Relaxed structures: Ga2SeS

A uniaxial stress strained Ga2SeS along [1-100]. Positive strain is tensile. The atoms and the rest of the lattice relaxed, so that the only stress is the imposed one.

Ga2SeS (P3m1), +1% uniaxial strain along [1-100], relaxed in PBE+D3(BJ) (GPAW):
{"group": "Cm", "cell": {"a": 6.461, "b": 3.685, "c": 31.238, "beta": 90.0}, "sites": [["Ga", "2a", 0, 0, 0.04], ["Ga", "2a", 0.0005, 0, 0.9614], ["Ga", "2a", 0.1673, 0.5, 0.7106], ["Ga", "2a", 0.1676, 0.5, 0.7891], ["Ga", "2a", 0.3325, 0, 0.2106], ["Ga", "2a", 0.3328, 0, 0.2893], ["Ga", "2a", 0.4998, 0.5, 0.5399], ["Ga", "2a", 0.4998, 0.5, 0.4615], ["S", "2a", 0.0003, 0, 0.1769], ["S", "2a", 0.0006, 0, 0.3228], ["S", "2a", 0.1683, 0.5, 0.9278], ["S", "2a", 0.4996, 0.5, 0.6769], ["Se", "2a", 0.1682, 0.5, 0.0789], ["Se", "2a", 0.3316, 0, 0.5788], ["Se", "2a", 0.3317, 0, 0.4225], ["Se", "2a", 0.4995, 0.5, 0.828]]}

Ga2SeS (P3m1), +2% uniaxial strain along [1-100], relaxed in PBE+D3(BJ) (GPAW):
{"group": "Cm", "cell": {"a": 6.525, "b": 3.677, "c": 31.16, "beta": 90.0}, "sites": [["Ga", "2a", 0.0001, 0, 0.9599], ["Ga", "2a", 0.0011, 0, 0.0387], ["Ga", "2a", 0.1679, 0.5, 0.2895], ["Ga", "2a", 0.1684, 0.5, 0.2108], ["Ga", "2a", 0.3317, 0, 0.7895], ["Ga", "2a", 0.3323, 0, 0.7106], ["Ga", "2a", 0.4995, 0.5, 0.46], ["Ga", "2a", 0.4995, 0.5, 0.5386], ["S", "2a", 0.0005, 0, 0.823], ["S", "2a", 0.0011, 0, 0.6773], ["S", "2a", 0.1699, 0.5, 0.0722], ["S", "2a", 0.4992, 0.5, 0.323], ["Se", "2a", 0.1696, 0.5, 0.9211], ["Se", "2a", 0.3301, 0, 0.4212], ["Se", "2a", 0.3302, 0, 0.5775], ["Se", "2a", 0.4989, 0.5, 0.172]]}

Ga2SeS (P3m1), +3% uniaxial strain along [1-100], relaxed in PBE+D3(BJ) (GPAW):
{"group": "Cm", "cell": {"a": 6.589, "b": 3.67, "c": 31.076, "beta": 90.0}, "sites": [["Ga", "2a", 0.0066, 0, 0.9598], ["Ga", "2a", 0.0083, 0, 0.0388], ["Ga", "2a", 0.1681, 0.5, 0.2896], ["Ga", "2a", 0.1696, 0.5, 0.2106], ["Ga", "2a", 0.331, 0, 0.7897], ["Ga", "2a", 0.3311, 0, 0.7106], ["Ga", "2a", 0.4931, 0.5, 0.5387], ["Ga", "2a", 0.4931, 0.5, 0.4599], ["S", "2a", 0.0007, 0, 0.823], ["S", "2a", 0.0009, 0, 0.6774], ["S", "2a", 0.1779, 0.5, 0.0721], ["S", "2a", 0.4985, 0.5, 0.323], ["Se", "2a", 0.1773, 0.5, 0.9212], ["Se", "2a", 0.3224, 0, 0.4212], ["Se", "2a", 0.3225, 0, 0.5775], ["Se", "2a", 0.4989, 0.5, 0.172]]}

Ga2SeS (P3m1), +3% uniaxial strain along [1-100], other dimensions held, relaxed in PBE+D3(BJ) (GPAW):
{"group": "Cm", "cell": {"a": 6.589, "b": 3.693, "c": 31.312, "beta": 90.0}, "sites": [["Ga", "2a", 0.0032, 0, 0.9601], ["Ga", "2a", 0.0046, 0, 0.0386], ["Ga", "2a", 0.1678, 0.5, 0.2893], ["Ga", "2a", 0.1688, 0.5, 0.2108], ["Ga", "2a", 0.3315, 0, 0.7895], ["Ga", "2a", 0.3318, 0, 0.7108], ["Ga", "2a", 0.4965, 0.5, 0.4601], ["Ga", "2a", 0.4965, 0.5, 0.5385], ["S", "2a", 0.0006, 0, 0.8224], ["S", "2a", 0.0009, 0, 0.678], ["S", "2a", 0.1736, 0.5, 0.0716], ["S", "2a", 0.4988, 0.5, 0.3223], ["Se", "2a", 0.1732, 0.5, 0.9218], ["Se", "2a", 0.3266, 0, 0.4218], ["Se", "2a", 0.3267, 0, 0.5768], ["Se", "2a", 0.4989, 0.5, 0.1726]]}
